NaMgBi (P4/nmm)

This crystal was derived from KMgBi (P4/nmm) by replacing K by Na.

Structure relaxed by r2SCAN in our DFT code. Also run on that structure: the hybrid PBE0 (VASP). Relaxed separately: PBEsol (VASP) and the machine-learned potential PET-OMAD-S.

Computing times, on virtual CPUs of a shared Intel Xeon (Granite Rapids) server
Method | k-points | One run
r2SCAN (our DFT code) | 6×6×3 | 32 s on 1 CPU
r2SCAN (VASP) | 6×6×3 | not given
PBEsol (VASP) | 6×6×3 | not given
revTPSS (VASP) | 6×6×3 | not given
PBE0 (VASP) | 3×3×2 | not given
PET-OMAD-S | n/a | under 1 s on 1 CPU
One run is the wall time to compute the 6-atom cell from scratch, at fixed geometry with those k-points, plus any analysis of its bands, orbitals and charges, which differs between methods.

The PBE0 k-mesh misses a band edge, which was reached by a step of 0.08 eV along the r2SCAN bands. Spin-orbit coupling is left out of the properties listed below, though the crystal holds Bi.

Property | r2SCAN | PBE0 | PBEsol | PET-OMAD-S
Band gap (eV) | 0.74 | 1.36 | 0.15 | n/a
Formation energy (eV/atom) | −0.530 | n/a | −0.414 | −0.421
Volume per atom (Å³) | 28.90 | n/a | 28.48 | 28.61
Bulk modulus (GPa) | 26 | n/a | 26 | 24
Harmonic-mean electron mass (m_e) | 0.066 | n/a | n/a | n/a
Harmonic-mean hole mass (m_e) | 0.33 | n/a | n/a | n/a
Shear modulus (GPa) | 16 | n/a | 14 | 14
Debye temperature from elasticity (K) | 192 | n/a | 182 | 180
Highest TO phonon at Γ (cm⁻¹) | n/a | n/a | 261 | 251

In r2SCAN the gap is nearly direct; the valence edge is mainly Bi p; the conduction edge is mainly Na s and Bi s.

The measured lattice constant a is 4.7123 Å at 298 K (Yamada et al., 2021), while r2SCAN gives 4.716 Å. The measured lattice constant c is 7.8158 Å at 298 K (Yamada et al., 2021), while r2SCAN gives 7.795 Å.

At 0 K, PBEsol finds no imaginary vibration at the zone centre.

Tetragonal, P4/nmm (No. 129, origin choice 1), with a = 4.716 Å, c = 7.795 Å
Mg 2a (0, 0, 0)
Na 2c (0, 1/2, 0.354)
Bi 2c (1/2, 0, 0.231)